Na2MgGeO4 (C2/m)

This crystal was derived from Li2ZnGeO4 (P-1; itself made from NaNiO2 by substitution) by replacing Zn by Mg, then replacing Li by Na.

We optimised the atoms and lattice with plane-wave PBEsol in Quantum ESPRESSO, keeping the symmetry. We then ran the hybrid HSE06@PBE (GPAW) and mBJ (VASP) on the result. For comparison we relaxed it with the machine-learned potential SevenNet-0.

Computing times, on virtual CPUs of a shared server
Method | k-points | One run
PBEsol (Quantum ESPRESSO) | 9×6×9 | 2.7 min on 2 CPUs
mBJ (VASP) | 9×6×9 | not given
HSE06@PBE (GPAW) | 5×3×5 | not given
SevenNet-0 | n/a | under 1 s on 1 CPU
One run is the wall time to compute the 8-atom cell from scratch, at fixed geometry with those k-points, plus any analysis of its bands, orbitals and charges, which differs between methods.

data_Na2MgGeO4
_symmetry_space_group_name_H-M 'C2/m'
_symmetry_Int_Tables_number 12
_cell_length_a 10.837
_cell_length_b 2.991
_cell_length_c 5.184
_cell_angle_alpha 90
_cell_angle_beta 100.08
_cell_angle_gamma 90
loop_
_atom_site_label
_atom_site_fract_x
_atom_site_fract_y
_atom_site_fract_z
Na1 0.2477 0 0.7442
O1 0.4009 0 0.1165
O2 0.0975 0 0.3391
Mg1 0 0.5 0.5
Ge1 0 0 0

Na has 6 O at 2.32 to 2.42 Å; Mg has 6 O at 2.09 Å; Ge has 6 O at 1.89 to 2.00 Å.

Property | Method and value
Band gap (eV) | PBEsol gives 2.79, HSE06@PBE gives 4.50, mBJ gives 5.21
Formation energy (eV/atom) | PBEsol gives −2.033, SevenNet-0 gives −1.983
Volume per atom (Å³) | PBEsol gives 10.34, SevenNet-0 gives 10.68
Bulk modulus (GPa) | SevenNet-0 gives 108
Harmonic-mean electron mass (m_e) | PBEsol gives 0.341, mBJ gives 0.509

In PBEsol the gap is direct; the valence edge is mainly O p; the conduction edge is mainly Na s and O s.

At 0 K, SevenNet-0 finds no imaginary vibration in a supercell of 32 atoms.